Computed properties of Pb5STe4 (C2/m)

This crystal was modelled from Cd5STe4 (R3m) by replacing Cd by Pb.

The geometry is from PBEsol (VASP, 450 eV cutoff) under symmetry constraints. Values from the machine-learned potential MACE-MPA-0 follow a separate relaxation.

Computing times, on virtual CPUs of a shared server
Method | k-points | One run
PBEsol (VASP) | 6×6×1 | 6 min on 2 CPUs
MACE-MPA-0 | n/a | under 1 s on 1 CPU
One run is the wall time to compute the 10-atom cell from scratch, at fixed geometry with those k-points, plus any analysis of its bands, orbitals and charges, which differs between methods.

The cell's proportions changed by 101% as it relaxed. The relaxed crystal lies within 0.1 Å of the higher symmetry R-3m. In a test of crystals so near a higher symmetry, about one in twenty had stopped over 1 meV per atom short of its minimum. Spin-orbit coupling is left out of the properties listed below, though the crystal holds Pb and Te. The formation energy's elemental references include the S8 molecule.

The crystal is monoclinic (C2/m). Its primitive cell in fractional coordinates:
a, b, c = 4.475, 4.475, 21.026 Å; α, β, γ = 64.52°, 64.52°, 59.98°
S 0.875 0.875 0.875
Pb 0.096 0.096 0.9584
Pb 0.654 0.654 0.7916
Pb 0.2646 0.2646 0.583
Pb 0.875 0.875 0.375
Pb 0.4854 0.4854 0.167
Te 0.4597 0.4597 0.6869
Te 0.0701 0.0701 0.4788
Te 0.6799 0.6799 0.2712
Te 0.2903 0.2903 0.0631

Band gap (eV): PBEsol gives 0.48
Formation energy (eV/atom): PBEsol gives −0.405, MACE-MPA-0 gives −0.442
Volume per atom (Å³): PBEsol gives 31.64, MACE-MPA-0 gives 33.72
Bulk modulus (GPa): MACE-MPA-0 gives 39
Harmonic-mean hole mass (m_e): PBEsol gives 0.11

In PBEsol the gap is indirect; the valence edge is mainly Te p and Pb s; the conduction edge is mainly Pb p.

At 0 K, MACE-MPA-0 finds no imaginary vibration in a supercell of 40 atoms.